Monoclinic LiSc2RuO6 from first principles

This crystal was built from LiLa2RuO6 (C2/m) by replacing La by Sc.

Structure relaxed by PBEsol in the program VASP. Also run on that structure: r2SCAN (VASP). Relaxed separately: the machine-learned potential SevenNet-l3i5.

Computing times, on virtual CPUs of a shared Intel Xeon server
Method | k-points | One run
PBEsol (VASP) | 7×7×7 | not given
r2SCAN (VASP) | 7×7×7 | not given
TASK (VASP) | 7×7×7 | not given
HSE06 (VASP) | 4×4×4 | not given
SevenNet-l3i5 | n/a | 1 s on 1 CPU
PBEsol+DMFT (w2dynamics) | 8×8×8 | 25 min on 8 CPUs
One run is the wall time to compute the 10-atom cell from scratch, at fixed geometry with those k-points, plus any analysis of its bands, orbitals and charges, which differs between methods. DMFT's k-points and times are for primitive cells, which can have fewer atoms, and one run covers its bands and all the iterations of its loop.

A machine-learned potential finds that this structure, once disturbed, distorts and gains at least 16 meV per atom. The density of states is a broadened average over interpolated bands, and can be 20% or more from the value at the Fermi level itself. The spins were started parallel, and another order may lie lower.

data_LiSc2RuO6
_symmetry_space_group_name_H-M 'C2/m'
_symmetry_Int_Tables_number 12
_cell_length_a 9.614
_cell_length_b 5.313
_cell_length_c 5.031
_cell_angle_alpha 90
_cell_angle_beta 121.41
_cell_angle_gamma 90
loop_
_atom_site_label
_atom_site_fract_x
_atom_site_fract_y
_atom_site_fract_z
Li1 0 0 0
O1 0.2897 0 0.46
O2 0.4115 0.2488 0.1653
Ru1 0 0.5 0.5
Sc1 0.7479 0 0.1856

Property | Method and value
Band gap (eV) | PBEsol gives 0.00, r2SCAN gives 0.56
Formation energy (eV/atom) | PBEsol gives −2.400, SevenNet-l3i5 gives −2.305
Spin moment per atom (μB) | PBEsol gives 0.29, r2SCAN gives 0.30
Volume per atom (Å³) | PBEsol gives 10.97, SevenNet-l3i5 gives 11.64
Bulk modulus (GPa) | SevenNet-l3i5 gives 68
Density of states at E_F (states/eV per atom) | PBEsol gives 0.14

It has no band gap in PBEsol, and the states at the Fermi level are mainly Ru d and O p. Dynamical mean-field theory (PBEsol+DMFT in w2dynamics; U = 4.8 eV and J = 0.62 eV on Ru d; a static U of 8 eV on O p) describes the paramagnet at 600 K. Such results depend on U and J, and a gap is typically 0.6 eV off. The paramagnet is an insulator, whose states are 51% Ru d just below the gap and 72% just above. It has a gap of about 0.9 eV and unscreened d moments of up to 2.4 μB.

At 0 K, SevenNet-l3i5 finds it unstable, with imaginary vibration in a supercell of 80 atoms (down to 106i cm⁻¹).